Crystal record: K3BiSe4 (Cmmm)

K3BiSe4 was built from Ag3BiSe4 (C2/m) by replacing Ag by K.

Method
Our DFT code relaxed the cell in PBEsol, with our DFT code's soft PAW datasets, plane waves to 420 eV, Gaussian smearing of 0.1 eV. A copy was also relaxed with the hybrid HSE06 (our DFT code) and r2SCAN (our DFT code).

Computing times, on virtual CPUs of a shared AMD EPYC server
Method | k-points | One run
PBEsol (our DFT code) | 6×6×9 | 91 s on 1 CPU
r2SCAN (our DFT code) | 6×6×9 | 73 s on 1 CPU
HSEsol (our DFT code) | 5×5×7 | 54 s on 6 CPUs
HSE06 (our DFT code) | 5×5×7 | 44 s on 8 CPUs
One run is the wall time to compute the 8-atom cell from scratch, at fixed geometry with those k-points, plus any analysis of its bands, orbitals and charges, which differs between methods.

The cell's proportions changed by 51% as it relaxed. A machine-learned potential finds that this structure, once disturbed, distorts and gains at least 112 meV per atom. HSE06 tends to make a metal's bands too wide and its moments too large, so a GGA is often nearer to measurement. The density of states is a broadened average over interpolated bands, and can be 20% or more from the value at the Fermi level itself.

Structure
The crystal is orthorhombic (Cmmm). Its primitive cell in POSCAR format:
K3BiSe4
1.0
6.3386 -5.2587 0.054
6.3386 5.2587 0.054
-0.0314 0 3.6473
Se K Bi
4 3 1
Direct
0.7109 0.2891 0.5
0.2891 0.7109 0.5
0.2654 0.2654 0
0.7346 0.7346 0
0 0 0
0 0.5 0.5
0.5 0 0.5
0.5 0.5 0

Properties
Formation energy (eV/atom): PBEsol gives −0.647, HSE06 gives −0.661, r2SCAN gives −0.791
Volume per atom (Å³): PBEsol gives 30.40, HSE06 gives 31.63, r2SCAN gives 31.90
Bulk modulus (GPa): PBEsol gives 23, r2SCAN gives 24
Density of states at E_F (states/eV per atom): PBEsol gives 0.39, HSE06 gives 0.34, r2SCAN gives 0.64

It has no band gap in PBEsol, and the states at the Fermi level are mainly Se p. It has none in HSEsol or HSE06 either. With 8×8×13 k-points in place of 6×6×9, PBEsol gives a density of states at E_F of 0.54 states/eV per atom. GAM in the program VASP disagrees on the density of states at E_F, giving 1.08 states/eV per atom. The machine-learned potential SevenNet-0 has no result, as it relaxes the crystal to another structure.

Stability
At 0 K, PBEsol finds no imaginary vibration at the zone centre.